Crystal record: Ta2V2Si4SbP3 (I4mm)

Ta2V2Si4SbP3 was modelled from TaVSi2As2 (P4mm) by replacing As by Sb, then replacing 75% of the Sb by P in an ordered pattern.

Method
Our DFT code relaxed the cell in r2SCAN, with our DFT code's soft PAW datasets, plane waves to 500 eV, Gaussian smearing of 0.1 eV. A copy was also relaxed with the hybrid HISS (our DFT code) and PBEsol (our DFT code).

Computing times, on virtual CPUs of a shared Intel Xeon server
Method | k-points | One run
r2SCAN (our DFT code) | 6×6×6 | 1.8 min on 1 CPU
PBEsol (our DFT code) | 6×6×6 | 59 s on 1 CPU
LAK (VASP) | 6×6×6 | not given
HISS (our DFT code) | 6×6×6 | 1.9 min on 6 CPUs
PBEsol+DMFT (w2dynamics) | 8×8×8 | not given
One run is the wall time to compute the 12-atom cell from scratch, at fixed geometry with those k-points, plus any analysis of its bands, orbitals and charges, which differs between methods. DMFT's k-points and times are for primitive cells, which can have fewer atoms, and one run covers its bands and all the iterations of its loop.

The formation energy's elemental references include orthorhombic P. HISS tends to make a metal's bands too wide and its moments too large, so a GGA is often nearer to measurement. HISS is a doubly range-separated hybrid on PBE, with exact exchange only at middle range. The density of states is a broadened average over interpolated bands, and can be 20% or more from the value at the Fermi level itself.

Structure
data_Ta2V2Si4SbP3
_symmetry_space_group_name_H-M 'I4mm'
_symmetry_Int_Tables_number 107
_cell_length_a 4.849
_cell_length_b 4.849
_cell_length_c 15.328
_cell_angle_alpha 90
_cell_angle_beta 90
_cell_angle_gamma 90
loop_
_atom_site_label
_atom_site_fract_x
_atom_site_fract_y
_atom_site_fract_z
Si1 0.2495 0.2495 0.368
V1 0 0 0.2419
V2 0 0 0.7488
P1 0 0.5 0.1841
P2 0 0 0.0692
Sb1 0 0 0.5798
Ta1 0 0.5 0.4997

Properties
Property | r2SCAN | HISS | PBEsol
Formation energy (eV/atom) | −0.433 | n/a | −0.511
Volume per atom (Å³) | 15.02 | 14.59 | 14.73
Bulk modulus (GPa) | n/a | n/a | 170
Density of states within 0.4 eV of E_F (states/eV per atom) | 0.24 | 0.14 | 0.27

It has no band gap in r2SCAN, and the states at the Fermi level are mainly V d and Ta d. It has none in HISS either. Dynamical mean-field theory (PBEsol+DMFT in w2dynamics; U = 4.9 eV and J = 0.64 eV on V d; a static U of 2 eV on P p and 2 eV on Sb p) describes the paramagnet at 600 K. Such results depend on U and J, and some true Mott insulators stay metals. The paramagnet is a Fermi liquid. It has a mass enhancement of 1.1 and no large unscreened d moment.

Stability
At 0 K, r2SCAN finds no imaginary vibration at the zone centre. Its r2SCAN energy of mixing from TaVSi2Sb2 and TaVSi2P2 in the P4mm structure is +81 meV/atom.